Crystal record: TaTi2MoCN3 (P3m1)

This crystal was modelled from TaMo3CN3 (P3m1; itself made from MoN by substitution) by replacing 66.7% of the Mo by W in an ordered pattern, then replacing W by Ti.

The geometry is from PBE (our DFT code, 420 eV cutoff) under symmetry constraints. Single-point runs followed with r2SCAN (VASP). Values from the machine-learned potential SevenNet-l3i5 follow a separate relaxation.

Computing times, on virtual CPUs of a shared Intel Xeon (Granite Rapids) server
Method | k-points | One run
PBE (our DFT code) | 15×15×3 | 2.1 min on 2 CPUs
r2SCAN (VASP) | 15×15×3 | not given
HSE03 (our DFT code) | 8×8×2 | 2.9 min on 2 CPUs
SevenNet-l3i5 | n/a | 1.4 s on 1 CPU
One run is the wall time to compute the 8-atom cell from scratch, at fixed geometry with those k-points, plus any analysis of its bands, orbitals and charges, which differs between methods.

A machine-learned potential finds that this structure, once disturbed, distorts and gains at least 6 meV per atom. The density of states is a broadened average over interpolated bands, and can be 20% or more from the value at the Fermi level itself. The formation energy's elemental references include diamond-cubic C. The spins were started parallel, and another order may lie lower.

Trigonal, P3m1 (No. 156), with a = 2.944 Å, c = 11.123 Å
C 1a (0, 0, 0.8747)
N 1c (2/3, 1/3, 0.3724), 1a (0, 0, 0.6235), 1c (2/3, 1/3, 0.1280)
Ti 1b (1/3, 2/3, 0.2529), 1b (1/3, 2/3, 0.7489)
Mo 1b (1/3, 2/3, 0.4998)
Ta 1b (1/3, 2/3, 0.9999)

At 0 K, SevenNet-l3i5 finds it unstable, with imaginary vibration in a supercell of 32 atoms (down to 129i cm⁻¹).

Property | Method and value
Formation energy (eV/atom) | PBE gives −0.800, SevenNet-l3i5 gives −0.889
Spin moment per atom (μB) | PBE gives 0.16, r2SCAN gives 0.20
Volume per atom (Å³) | PBE gives 10.44, SevenNet-l3i5 gives 10.50
Bulk modulus (GPa) | SevenNet-l3i5 gives 247
Density of states at E_F (states/eV per atom) | PBE gives 0.56, r2SCAN gives 0.33

It has no band gap in PBE, and the states at the Fermi level are mainly Ti d and Mo d.